Relaxed structures: Ga2O3

Films of Ga2O3 with (100) faces were cut to different thicknesses. Each has the bulk's composition, and bare surfaces. The in-plane lattice was held at the bulk's, and all atoms relaxed.

Ga2O3 (C2/m), relaxed in PBE (VASP):
{"group": "C2/m", "cell": {"a": 12.469, "b": 3.088, "c": 5.883, "beta": 103.68}, "sites": [["Ga", "4i", 0.0898, 0, 0.7947], ["Ga", "4i", 0.1585, 0.5, 0.314], ["O", "4i", 0.004, 0.5, 0.7433], ["O", "4i", 0.1635, 0, 0.109], ["O", "4i", 0.1737, 0, 0.5643]]}

The (100) surface of Ga2O3 (C2/m), 6.1 Å film, relaxed in PBE (VASP):
10
Lattice="3.0876 0 0 0 5.8832 0 0 0 17.2079" pbc="T T F"
O 1.544 1.688 6.528
O 1.544 4.202 6.528
Ga 0 2.945 6.852
Ga 1.544 0.004 7.36
O 0 0.004 8.419
O 0 2.945 8.789
Ga 1.544 2.945 9.847
Ga 0 0.004 10.356
O 1.544 1.261 10.68
O 1.544 4.63 10.68

The (100) surface of Ga2O3 (C2/m), 12.1 Å film, relaxed in PBE (VASP):
20
Lattice="3.0876 0 0 0 5.8832 0 0 0 23.2654" pbc="T T F"
O 1.544 1.669 6.548
O 1.544 4.207 6.529
Ga 0 2.941 6.817
Ga 1.544 5.875 7.423
O 0 5.862 8.494
O 0 2.963 8.743
Ga 1.544 2.926 9.772
Ga 0 0.058 10.481
O 1.544 1.283 10.624
O 1.544 4.562 10.705
O 0 3.141 12.641
O 0 5.745 12.561
Ga 1.544 4.365 12.785
Ga 0 1.497 13.493
O 1.544 1.46 14.522
O 1.544 4.444 14.771
Ga 0 4.431 15.843
Ga 1.544 1.482 16.448
O 0 0.216 16.737
O 0 2.754 16.718

The (100) surface of Ga2O3 (C2/m), 18.2 Å film, relaxed in PBE (VASP):
30
Lattice="3.0876 0 0 0 5.8832 0 0 0 29.3229" pbc="T T F"
O 1.544 1.666 6.549
O 1.544 4.205 6.528
Ga 0 2.939 6.813
Ga 1.544 5.872 7.427
O 0 5.858 8.499
O 0 2.965 8.738
Ga 1.544 2.924 9.763
Ga 0 0.069 10.49
O 1.544 1.281 10.612
O 1.544 4.553 10.709
O 0 5.748 12.562
O 0 3.112 12.665
Ga 1.544 4.346 12.757
Ga 0 1.478 13.556
O 1.544 1.434 14.6
O 1.544 4.463 14.723
Ga 0 4.419 15.767
Ga 1.544 1.551 16.566
O 0 2.785 16.658
O 0 0.149 16.761
O 1.544 1.344 18.614
O 1.544 4.616 18.711
Ga 0 5.828 18.833
Ga 1.544 2.973 19.56
O 0 2.933 20.585
O 0 0.04 20.824
Ga 1.544 0.026 21.895
Ga 0 2.959 22.51
O 1.544 1.692 22.795
O 1.544 4.232 22.773
